Relaxed structures: Cu2SiS3

In Cu2SiS3, one Cu atom in 12 was replaced by Ni or Pd. All runs used one cell of 36 atoms, in which the atoms and the lattice relaxed.

Ni substituting for Cu in Cu2SiS3 (Cmc21), 1 in 12, spin-polarized, relaxed in HSE06:
36
Lattice="-5.4995 3.2209 -6.0679 5.4788 3.2031 -6.0585 0.0051 -6.4308 -6.0667" pbc="T T T"
Si -0.013 2.13 -15.348
Cu -1.756 -1.035 -15.162
Cu 1.766 -1.048 -15.169
S -0.01 2.237 -13.106
S -1.763 -1.157 -12.875
S 1.753 -1.16 -12.877
Si -0.005 -2.138 -12.317
Si -0.034 4.276 -12.308
Cu -3.734 -2.171 -12.137
Cu 3.707 -2.211 -12.142
Cu -1.779 1.037 -12.133
Cu 1.763 1.033 -12.136
S -0.002 -2.248 -10.076
S -0.01 4.173 -10.071
S -3.735 -2.054 -9.847
S 3.731 -2.069 -9.847
S -1.77 1.154 -9.843
S 1.743 1.151 -9.847
Si 0.012 -4.289 -9.283
Si -0.012 2.13 -9.281
Cu -1.768 -1.039 -9.101
Cu 1.766 -1.044 -9.107
Cu -3.734 2.18 -9.106
Cu 3.705 2.162 -9.083
S -0.003 -4.179 -7.039
S 0.007 2.252 -7.043
S 1.767 -1.154 -6.816
S -1.747 -1.146 -6.811
S 3.682 2.011 -6.791
S -3.761 2.065 -6.814
Si 0.007 -2.135 -6.254
Cu -1.772 1.055 -6.072
Ni 1.688 1.041 -6.033
S -0.001 -2.248 -4.01
S -1.749 1.153 -3.777
S 1.766 1.158 -3.768

Ni substituting for Cu in Cu2SiS3 (Cmc21), 1 in 12, spin-polarized, relaxed in PBEsol:
36
Lattice="-5.3994 3.159 -6.0142 5.3904 3.1357 -6.0184 0.016 -6.2699 -6.0032" pbc="T T T"
Si -0.003 2.088 -15.218
Cu -1.727 -1.018 -15.026
Cu 1.746 -1.018 -15.028
S -0.002 2.158 -12.971
S -1.76 -1.072 -12.787
S 1.778 -1.079 -12.787
Si 0.01 -2.067 -12.201
Si -0.015 4.222 -12.212
Cu -3.655 -2.073 -12.02
Cu 3.66 -2.13 -12.04
Cu -1.763 1.064 -12.035
Cu 1.738 1.052 -12.028
S 0.013 -2.138 -9.951
S -0.004 4.141 -9.968
S -3.621 -2.025 -9.779
S 3.624 -2.049 -9.79
S -1.764 1.103 -9.789
S 1.764 1.1 -9.791
Si 0.03 -4.205 -9.199
Si 0 2.085 -9.181
Cu -1.724 -1.021 -9.012
Cu 1.743 -1.021 -8.992
Cu -3.645 2.118 -9.01
Cu 3.648 2.109 -9.008
S 0.012 -4.111 -6.943
S 0.047 2.133 -6.933
S -1.759 -1.075 -6.773
S 1.785 -1.007 -6.754
S 3.575 2 -6.777
S -3.627 2.064 -6.773
Si 0.019 -2.039 -6.185
Cu -1.716 1.059 -6.011
Ni 1.713 1.083 -5.979
S 0.002 -2.137 -3.936
S -1.77 1.098 -3.768
S 1.778 1.074 -3.8

Ni substituting for Cu in Cu2SiS3 (Cmc21), 1 in 12, spin-polarized, relaxed in r2SCAN:
36
Lattice="-5.4511 3.1899 -6.0455 5.4474 3.1582 -6.0589 0.026 -6.3278 -6.0415" pbc="T T T"
Si 0.01 2.108 -15.309
Cu -1.731 -1.02 -15.122
Cu 1.777 -1.026 -15.12
S 0.013 2.187 -13.06
S -1.742 -1.101 -12.857
S 1.785 -1.116 -12.856
Si 0.018 -2.089 -12.273
Si 0.003 4.239 -12.282
Cu 3.705 -2.165 -12.122
Cu -3.675 -2.098 -12.09
Cu 1.772 1.045 -12.106
Cu -1.764 1.063 -12.105
S 0.021 -2.173 -10.023
S -0.002 4.159 -10.038
S 3.696 -2.053 -9.846
S -3.672 -2.025 -9.826
S -1.753 1.13 -9.835
S 1.765 1.125 -9.843
Si 0.028 -4.23 -9.249
Si 0.008 2.107 -9.246
Cu -1.737 -1.026 -9.068
Cu 1.776 -1.027 -9.057
Cu -3.674 2.136 -9.066
Cu 3.696 2.131 -9.092
S 0.025 -4.126 -6.994
S 0.025 2.182 -6.997
S -1.747 -1.103 -6.804
S 1.786 -1.053 -6.791
S 3.669 1.993 -6.836
S -3.686 2.068 -6.803
Si 0.02 -2.068 -6.22
Cu -1.746 1.059 -6.048
Ni 1.75 1.097 -6.007
S 0.01 -2.179 -3.975
S -1.769 1.131 -3.781
S 1.761 1.104 -3.788

Pd substituting for Cu in Cu2SiS3 (Cmc21), 1 in 12, spin-polarized, relaxed in HSE06:
36
Lattice="-5.5358 3.1862 -6.0712 5.4816 3.1675 -6.0325 -0.0107 -6.4994 -6.1272" pbc="T T T"
Si -0.036 2.056 -15.373
Cu 1.744 -1.157 -15.213
Cu -1.672 -1.057 -15.158
S -0.025 2.165 -13.13
S 1.707 -1.267 -12.914
S -1.803 -1.237 -12.891
Si -0.059 -2.257 -12.386
Si -0.058 4.213 -12.322
Cu 3.627 -2.385 -12.187
Cu -3.797 -2.277 -12.206
Cu 1.736 0.931 -12.154
Cu -1.781 0.963 -12.15
S -0.07 -2.316 -10.136
S -0.019 4.137 -10.075
S -3.773 -2.112 -9.908
S 3.748 -2.103 -9.897
S -1.804 1.119 -9.867
S 1.707 1.117 -9.861
Si -0.058 -4.328 -9.288
Cu 1.729 -1.106 -9.265
Si -0.051 2.099 -9.272
Cu -3.774 2.225 -9.211
Cu -1.821 -1.085 -9.142
Cu 3.669 2.097 -9.051
S -0.104 -4.271 -7.054
S -0.039 2.216 -7.057
S 1.76 -1.407 -7.005
S -3.79 2.034 -6.868
S -1.776 -1.19 -6.846
S 3.655 1.911 -6.761
Si -0.04 -2.216 -6.3
Cu -1.797 1.014 -6.085
Pd 1.784 0.539 -5.72
S -0.004 -2.247 -4.052
S -1.753 1.131 -3.783
S 1.813 1.304 -3.556

Pd substituting for Cu in Cu2SiS3 (Cmc21), 1 in 12, spin-polarized, relaxed in PBEsol (doubtful):
36
Lattice="-5.4057 3.1638 -6.0472 5.3852 3.1555 -6.0331 -0.0029 -6.3154 -6.0381" pbc="T T T"
Si -0.019 2.098 -15.287
Cu -1.707 -0.994 -15.066
Cu 1.723 -1.031 -15.101
S -0.015 2.182 -13.036
S 1.755 -1.088 -12.852
S -1.785 -1.061 -12.827
Si -0.019 -2.07 -12.273
Si -0.015 4.254 -12.274
Cu -3.671 -2.118 -12.092
Cu 3.632 -2.14 -12.079
Cu 1.713 1.047 -12.08
Cu -1.76 1.069 -12.095
S -0.012 -2.184 -10.021
S -0.014 4.171 -10.027
S -1.78 1.082 -9.858
S -3.639 -2.052 -9.84
S 3.615 -2.052 -9.832
S 1.742 1.105 -9.836
Si -0.034 2.11 -9.271
Si 0.029 -4.252 -9.24
Cu -1.737 -1.049 -9.063
Cu 1.709 -1.039 -9.079
Cu -3.647 2.066 -9.017
Cu 3.627 2.11 -9.036
S -0.098 2.234 -7.065
S -0.022 -4.162 -6.969
S -1.769 -1.11 -6.819
S 1.766 -1.136 -6.85
S -3.592 2.042 -6.777
S 3.61 2.054 -6.804
Si 0.005 -2.095 -6.224
Cu -1.656 1.002 -6.008
Pd 1.565 1.077 -5.951
S -0.001 -2.153 -3.961
S -1.762 1.091 -3.772
S 1.821 1.064 -3.636

Pd substituting for Cu in Cu2SiS3 (Cmc21), 1 in 12, spin-polarized, relaxed in r2SCAN:
36
Lattice="-5.4738 3.138 -6.0449 5.4474 3.1351 -6.0229 -0.0105 -6.4269 -6.1143" pbc="T T T"
Si -0.011 2.011 -15.32
Cu 1.745 -1.165 -15.166
Cu -1.664 -1.081 -15.113
S -0.006 2.107 -13.072
S -1.786 -1.217 -12.865
S 1.73 -1.238 -12.892
Si -0.036 -2.237 -12.344
Si -0.022 4.176 -12.287
Cu -3.736 -2.26 -12.161
Cu 3.625 -2.332 -12.154
Cu 1.74 0.928 -12.117
Cu -1.764 0.96 -12.12
S -0.054 -2.271 -10.091
S 0.001 4.112 -10.028
S -3.709 -2.124 -9.889
S 3.708 -2.104 -9.889
S -1.782 1.073 -9.857
S 1.737 1.076 -9.849
Si -0.05 -4.295 -9.248
Cu 1.733 -1.117 -9.229
Si -0.028 2.059 -9.24
Cu -3.715 2.182 -9.194
Cu -1.796 -1.097 -9.113
Cu 3.662 2.066 -9.033
S -0.086 -4.252 -7.01
S 1.766 -1.369 -7
S -0.009 2.148 -7.017
S -3.704 2.013 -6.86
S -1.78 -1.169 -6.844
S 3.641 1.937 -6.773
Si -0.03 -2.178 -6.274
Cu -1.758 0.995 -6.054
Pd 1.686 0.596 -5.749
S -0.003 -2.199 -4.019
S -1.757 1.1 -3.781
S 1.817 1.264 -3.565
